Relaxed structures: CaCoMnGe2

Films of CaCoMnGe2 with (100) faces were cut to different thicknesses. Each has the bulk's composition, and bare surfaces. The in-plane lattice was held at the bulk's, and all atoms relaxed.

The (100) surface of CaCoMnGe2 (I-4m2), 3.9 Å film, spin-polarized, relaxed in PBEsol:
10
Lattice="3.9264 0 0 0 10.4965 0 0 0 14.9632" pbc="T T F"
Ge 1.963 1.01 5.931
Mn 0 2.491 6.058
Ca 1.963 5.658 6.747
Ge 1.963 9.02 6.745
Co 1.963 2.814 7.461
Co 0 8.062 7.503
Ca 0 0.41 8.216
Ge 0 3.772 8.218
Mn 1.963 7.739 8.905
Ge 0 6.258 9.032

The (100) surface of CaCoMnGe2 (I-4m2), 5.9 Å film, spin-polarized, relaxed in PBEsol:
15
Lattice="3.9264 0 0 0 10.4965 0 0 0 16.9264" pbc="T T F"
Ge 1.963 9.115 6.325
Ge 1.963 1.217 6.432
Ca 1.963 5.42 6.475
Mn 0 2.487 6.716
Co 0 8.007 6.81
Co 1.963 2.638 8.463
Ge 0 4.042 8.463
Ge 0 6.477 8.463
Mn 1.963 7.877 8.463
Ca 0 10.445 8.463
Co 0 8.007 10.116
Mn 0 2.487 10.211
Ge 1.963 1.217 10.495
Ca 1.963 5.42 10.452
Ge 1.963 9.115 10.602

The (100) surface of CaCoMnGe2 (I-4m2), 7.9 Å film, spin-polarized, relaxed in PBEsol:
20
Lattice="3.9264 0 0 0 10.4965 0 0 0 18.8896" pbc="T T F"
Ge 1.963 1.221 6.284
Ge 1.963 9.059 6.317
Mn 0 2.529 6.614
Ca 1.963 5.46 6.637
Co 0 7.967 6.913
Co 1.963 2.646 8.272
Ca 0 10.452 8.296
Ge 0 3.985 8.498
Mn 1.963 7.875 8.475
Ge 0 6.538 8.722
Ge 1.963 1.29 10.167
Mn 0 2.626 10.415
Ge 1.963 9.233 10.392
Ca 1.963 5.204 10.594
Co 0 7.894 10.618
Co 1.963 2.719 11.976
Ca 0 0.212 12.252
Mn 1.963 7.777 12.276
Ge 0 3.81 12.572
Ge 0 6.469 12.606
